Relaxed structures: InGaSSe

In InGaSSe, one Ga atom in 8 was replaced by Ge or Cd. All runs used one cell of 32 atoms, in which the atoms and the lattice relaxed.

InGaSSe (P-6m2), relaxed in PBE+D3(BJ) (GPAW):
{"group": "P-6m2", "cell": {"a": 3.82, "c": 16.156}, "sites": [["Ga", "2g", 0, 0, 0.0759], ["In", "2i", "2/3", "1/3", 0.4138], ["S", "2g", 0, 0, 0.3386], ["Se", "2i", "2/3", "1/3", 0.1479]]}

Ge substituting for Ga in InGaSSe (P-6m2), 1 in 8, spin-polarized, relaxed in PBE+D3(BJ) (GPAW):
{"group": "P3m1", "cell": {"a": 7.676, "c": 16.086}, "sites": [["Ga", "1a", 0, 0, 0.9214], ["Ga", "3d", 0.5005, 0.001, 0.9229], ["Ga", "3d", 0.5014, 0.0027, 0.0752], ["Ge", "1a", 0, 0, 0.0817], ["In", "1c", "2/3", "1/3", 0.4135], ["In", "1c", "2/3", "1/3", 0.587], ["In", "3d", 0.1666, 0.3332, 0.5866], ["In", "3d", 0.1668, 0.3336, 0.4132], ["S", "1a", 0, 0, 0.3381], ["S", "1a", 0, 0, 0.6618], ["S", "3d", 0.0003, 0.5002, 0.6619], ["S", "3d", 0.5002, 0.0004, 0.3381], ["Se", "1c", "2/3", "1/3", 0.1489], ["Se", "1c", "2/3", "1/3", 0.8509], ["Se", "3d", 0.1676, 0.3351, 0.8512], ["Se", "3d", 0.1717, 0.3434, 0.1497]]}

Cd substituting for Ga in InGaSSe (P-6m2), 1 in 8, spin-polarized, relaxed in PBE+D3(BJ) (GPAW):
{"group": "P3m1", "cell": {"a": 7.713, "c": 15.934}, "sites": [["Cd", "1a", 0, 0, 0.0762], ["Ga", "1a", 0, 0, 0.9165], ["Ga", "3d", 0.0041, 0.5021, 0.9243], ["Ga", "3d", 0.0095, 0.5047, 0.0794], ["In", "1c", "2/3", "1/3", 0.4127], ["In", "1c", "2/3", "1/3", 0.5877], ["In", "3d", 0.1668, 0.3336, 0.4119], ["In", "3d", 0.1669, 0.3338, 0.5868], ["S", "1a", 0, 0, 0.3377], ["S", "1a", 0, 0, 0.6612], ["S", "3d", 0.0004, 0.5002, 0.6621], ["S", "3d", 0.5004, 0.0009, 0.3377], ["Se", "1c", "2/3", "1/3", 0.1432], ["Se", "1c", "2/3", "1/3", 0.8555], ["Se", "3d", 0.1692, 0.3383, 0.8485], ["Se", "3d", 0.1729, 0.3458, 0.1525]]}
